CoCuAu8 (Cmmm)

This crystal was derived from CoPt4 (I4/mmm) by replacing 50% of the Co by Cu in an ordered pattern, then replacing Pt by Au.

The geometry is from r2SCAN (500 eV cutoff) under symmetry constraints. Values from the hybrid HSE06 and PBEsol follow a separate relaxation.

Computing times, on virtual CPUs of a shared AMD EPYC server
Method | k-points | One run
r2SCAN | 8×7×7 | 2.7 min on 2 CPUs
PBEsol | 8×7×7 | 1.7 min on 2 CPUs
r2SCAN+rVV10 | 8×7×7 | 95 s on 2 CPUs
HSE06 | 8×7×7 | 1.8 min on 16 CPUs
HSEsol | 8×7×7 | 94 s on 16 CPUs
PBEsol+DMFT (w2dynamics) | 10×8×10 | not given
One run is the wall time to compute the 10-atom cell from scratch, at fixed geometry with those k-points, plus any analysis of its bands, orbitals and charges, which differs between methods. DMFT's k-points and times are for primitive cells, which can have fewer atoms, and one run covers its bands and all the iterations of its loop.

r2SCAN tends to overstate a metal's moments. HSE06 tends to make a metal's bands too wide and its moments too large, so a GGA is often nearer to measurement. Bulk CoCuAu8 was computed with parallel spins. At its relaxed geometry under PBEsol, the lower of two antiparallel starts ends about 40 meV per magnetic atom lower, so the moment, gap and stability given are not the ground state's. That test may not hold for r2SCAN, which finds much larger moments.

data_CoCuAu8
_symmetry_space_group_name_H-M 'Cmmm'
_symmetry_Int_Tables_number 65
_cell_length_a 3.98
_cell_length_b 20.121
_cell_length_c 4.106
_cell_angle_alpha 90
_cell_angle_beta 90
_cell_angle_gamma 90
loop_
_atom_site_label
_atom_site_fract_x
_atom_site_fract_y
_atom_site_fract_z
Cu1 0 0 0
Co1 0 0.5 0.5
Au1 0 0.1967 0
Au2 0 0.3028 0.5
Au3 0 0.4103 0
Au4 0 0.0887 0.5

Formation energy (eV/atom): r2SCAN gives 0.029, PBEsol gives 0.064
Spin moment per atom (μB): r2SCAN gives 0.19, HSE06 gives 0.26, PBEsol gives 0.14
Volume per atom (Å³): r2SCAN gives 16.44, PBEsol gives 15.84
Bulk modulus (GPa): PBEsol gives 174

It has no band gap in r2SCAN. It has none in HSE06 or HSEsol either. Dynamical mean-field theory (PBEsol+DMFT in w2dynamics; U = 7.3 eV and J = 0.88 eV on Co d) describes the paramagnet at 600 K. Such results depend on U and J. The paramagnet is a bad metal, in which d electrons of Co scatter too strongly to form quasiparticles, so it has no mass enhancement. It has unscreened d moments of up to 1.8 μB.

At 0 K, r2SCAN finds no imaginary vibration at the zone centre. In r2SCAN it is unstable against its elements.